Relaxed structures: W2MoN3

One point defect at a time was put into W2MoN3: Mo vacancy; W vacancy (site 3 of 3). The perfect cell has 36 atoms. Its lattice was held, and the atoms relaxed.

W2MoN3 (P1), relaxed in r2SCAN:
36
Lattice="2.471 1.4263 5.7647 -4.9419 -2.8525 5.7647 0 -8.5575 0" pbc="T T T"
W 0 -2.853 0.013
W 0 0 0
Mo -2.47 -7.132 2.886
W 0 -5.705 2.882
Mo 0.001 -2.853 2.886
W -2.471 -1.426 2.882
Mo 0 -0.001 2.878
N -1.66 -8.572 4.368
N 0.817 -7.112 4.367
N -1.628 -5.708 4.368
N 0.811 -4.293 4.368
N -1.654 -2.833 4.367
N 0.843 -1.429 4.368
W -2.471 -7.131 5.765
W 0 -5.706 5.778
W -2.47 -4.279 5.751
W 0 -2.853 5.765
W -2.471 -1.427 5.778
W 0.001 0 5.751
N -4.131 -9.969 7.162
N -1.628 -8.554 7.162
N -4.125 -7.149 7.162
N 0.817 -7.149 7.162
N -1.66 -5.69 7.162
N -4.099 -4.275 7.162
N 0.843 -4.275 7.162
N -1.654 -2.871 7.162
N 0.811 -1.411 7.162
Mo -2.471 -7.132 8.643
W -2.471 -4.279 8.647
Mo 0 -2.854 8.643
Mo -2.47 -1.427 8.651
N -1.628 -8.561 10.133
N -1.654 -5.686 10.132
N -1.66 -2.867 10.133
W -2.47 -7.131 11.516

W2MoN3 (started in P1), relaxed in PBEsol:
{"group": "C2", "cell": {"a": 8.523, "b": 4.921, "c": 6.395, "beta": 116.38}, "sites": [["Mo", "4c", 0.1665, 0.0003, 0.4994], ["N", "4c", 0.0794, 0.3343, 0.2439], ["N", "4c", 0.085, 0.8297, 0.756], ["N", "4c", 0.2494, 0.8355, 0.2438], ["W", "2a", 0, 0, 0], ["W", "2b", 0, 0.5001, 0.5], ["W", "4c", 0.1675, 0.5001, 0.0023]]}

A neutral Mo vacancy in W2MoN3 (P1), 36-atom cell, relaxed in r2SCAN:
35
Lattice="2.471 1.4263 5.7647 -4.9419 -2.8525 5.7647 0 -8.5575 0" pbc="T T T"
W 0.003 -5.707 0.008
W -0.015 -8.549 0.103
W 0.011 -5.699 2.888
Mo 0.006 -2.865 2.881
N -1.624 -5.71 4.332
N -1.68 -8.581 4.382
N 0.824 -7.088 4.398
N 0.831 -4.289 4.411
N -1.651 -2.829 4.354
N 0.863 -1.437 4.395
W 0 -8.546 5.654
W -2.47 -7.141 5.746
W -2.472 -4.284 5.745
W -2.482 -9.974 5.776
W -4.934 -5.71 5.775
W 0.003 -5.712 5.776
W 0.008 -2.85 5.773
N -4.132 -9.943 7.148
N -1.631 -8.545 7.114
N 0.787 -7.162 7.131
N -1.665 -5.711 7.12
N -4.083 -4.286 7.135
N -4.101 -7.144 7.151
N 0.84 -4.282 7.201
N -1.663 -2.868 7.168
N 0.822 -1.4 7.178
W -0.018 -8.556 8.611
Mo -2.459 -7.15 8.647
Mo -0.02 -5.701 8.644
W -2.473 -4.288 8.645
Mo -0.005 -2.849 8.648
Mo -2.447 -9.966 8.688
N -1.661 -5.709 10.147
N -1.67 -2.867 10.111
N -1.648 -8.556 10.177

A neutral Mo vacancy in W2MoN3 (P1), 36-atom cell, relaxed in PBEsol:
35
Lattice="2.4601 1.4207 5.729 -4.9203 -2.8415 5.729 0 -8.5245 0" pbc="T T T"
W -0.013 -8.517 0.099
W 0.012 -5.683 2.869
Mo 0.008 -2.853 2.864
N -1.668 -8.545 4.345
N -1.62 -5.69 4.299
N -1.641 -2.819 4.317
N 0.82 -7.066 4.358
N 0.824 -4.271 4.369
N 0.854 -1.432 4.357
W 0.001 -8.514 5.622
W -2.47 -9.935 5.74
W -4.917 -8.526 5.734
W -2.459 -7.113 5.714
W -4.912 -5.688 5.739
W 0.002 -5.689 5.74
W -2.461 -4.267 5.709
W 0.007 -2.84 5.738
N -4.112 -9.91 7.113
N -1.626 -8.512 7.087
N -4.083 -7.116 7.116
N 0.789 -7.13 7.099
N -1.658 -5.686 7.091
N -4.069 -4.268 7.101
N -1.656 -2.855 7.136
N 0.821 -1.397 7.142
N 0.836 -4.268 7.162
Mo -2.442 -9.929 8.632
W -0.011 -8.52 8.56
Mo -2.454 -7.115 8.594
Mo -0.019 -5.683 8.591
W -2.467 -4.271 8.591
Mo -0.003 -2.839 8.594
N -1.662 -2.854 10.04
N -1.639 -8.521 10.097
N -1.653 -5.688 10.075

A neutral W vacancy (site 3 of 3) in W2MoN3 (P1), 36-atom cell, relaxed in r2SCAN:
35
Lattice="2.471 1.4263 5.7647 -4.9419 -2.8525 5.7647 0 -8.5575 0" pbc="T T T"
Mo 0 -2.831 2.764
W 0.016 -5.704 2.895
Mo 0.003 -0.01 2.879
N -1.662 -8.581 4.335
N -1.662 -2.824 4.342
N 0.811 -1.427 4.28
N 0.821 -7.128 4.394
N -1.644 -5.705 4.384
N 0.822 -4.296 4.398
W 0.005 -2.851 5.731
W 0.009 -0.016 5.75
W -4.934 -8.543 5.764
W -2.487 -7.126 5.763
W 0.002 -5.712 5.779
W -2.479 -4.279 5.784
W -4.937 -2.866 5.766
W -2.468 -1.431 5.772
N 0.823 -7.163 7.141
N -1.664 -5.695 7.138
N -4.113 -9.973 7.205
N -1.638 -8.572 7.178
N -4.086 -4.251 7.24
N 0.848 -4.267 7.158
N -1.657 -2.851 7.181
N 0.784 -1.401 7.243
N -4.11 -7.165 7.256
Mo -0.01 -5.722 8.642
Mo -0.014 -2.822 8.644
W -0.01 -0.006 8.632
Mo -2.463 -7.154 8.651
W -2.487 -4.267 8.748
Mo -2.454 -1.419 8.657
N -1.649 -5.715 10.034
N -1.649 -2.834 10.041
N -1.613 -8.561 10.12

A neutral W vacancy (site 3 of 3) in W2MoN3 (P1), 36-atom cell, relaxed in PBEsol:
35
Lattice="2.4601 1.4207 5.729 -4.9203 -2.8415 5.729 0 -8.5245 0" pbc="T T T"
Mo -0.001 -2.824 2.752
W 0.012 -5.684 2.875
Mo 0.003 -0.008 2.861
N -1.654 -8.545 4.3
N -1.641 -5.683 4.348
N -1.654 -2.815 4.303
N 0.809 -1.421 4.26
N 0.818 -7.102 4.357
N 0.819 -4.274 4.353
W -4.91 -8.51 5.724
W -2.477 -7.102 5.729
W 0.001 -5.688 5.742
W -2.47 -4.26 5.749
W -4.912 -2.855 5.73
W 0.004 -2.837 5.695
W -2.458 -1.424 5.738
W 0.007 -0.018 5.715
N -1.634 -8.539 7.146
N 0.821 -7.133 7.103
N -1.658 -5.674 7.11
N 0.843 -4.249 7.119
N -4.095 -9.934 7.166
N -4.094 -7.133 7.204
N -4.073 -4.238 7.193
N -1.65 -2.839 7.152
N 0.787 -1.402 7.191
Mo -2.454 -7.12 8.595
Mo -0.006 -5.695 8.589
Mo -0.011 -2.818 8.591
Mo -2.448 -1.419 8.605
W -0.005 -0.006 8.579
W -2.472 -4.252 8.691
N -1.608 -8.527 10.043
N -1.64 -5.691 9.982
N -1.64 -2.827 9.989
